Relaxed structures: SO6I2

Sheets with different numbers of (001) layers were taken from layered SO6I2, stacked as in the bulk. Indices refer to the conventional cell of the ordered crystal (C2/c). Each sheet stands free in vacuum, and its atoms and in-plane lattice relaxed.

SO6I2 (C2/c), relaxed in PBE+D3(BJ) (VASP):
{"group": "C2/c", "cell": {"a": 15.285, "b": 4.711, "c": 9.91, "beta": 123.75}, "sites": [["I", "8f", 0.1628, 0.3019, 0.752], ["O", "8f", 0.0217, 0.3533, 0.147], ["O", "8f", 0.093, 0.0062, 0.8651], ["O", "8f", 0.2173, 0.4767, 0.1427], ["S", "4e", 0, 0.1765, 0.25]]}

A sheet of SO6I2 (C2/c), 1 layer, relaxed in PBE+D3(BJ) (VASP):
9
Lattice="8.0087 0.0201 0 -1.3763 4.4688 0 0 0 14.8981" pbc="T T F"
O 6.985 1.526 6.545
O 4.496 3.879 6.545
O 1.737 2.692 6.55
S 6.429 0.468 7.449
I 3.379 1.975 7.449
I 0.094 3.41 7.449
O 2.425 0.458 8.348
O 5.374 1.029 8.353
O 6.108 4.376 8.353

A sheet of SO6I2 (C2/c), 2 layers, relaxed in PBE+D3(BJ) (VASP):
18
Lattice="8.0087 0.0019 0 -1.3866 4.483 0 0 0 19.0466" pbc="T T F"
O 7.013 1.464 6.523
O 1.745 2.761 6.529
O 4.536 3.818 6.497
S 6.441 0.405 7.409
I 3.363 1.967 7.417
I 0.085 3.411 7.429
O 2.352 0.497 8.317
O 5.36 0.947 8.288
O 6.093 4.334 8.343
O 7.016 2.375 10.73
O 1.888 3.022 10.704
O 4.008 1.925 10.759
I 6.004 0.906 11.63
S 2.926 2.467 11.638
I -0.113 3.943 11.618
O 7.622 0.112 12.518
O 2.355 1.409 12.523
O 3.445 3.538 12.55
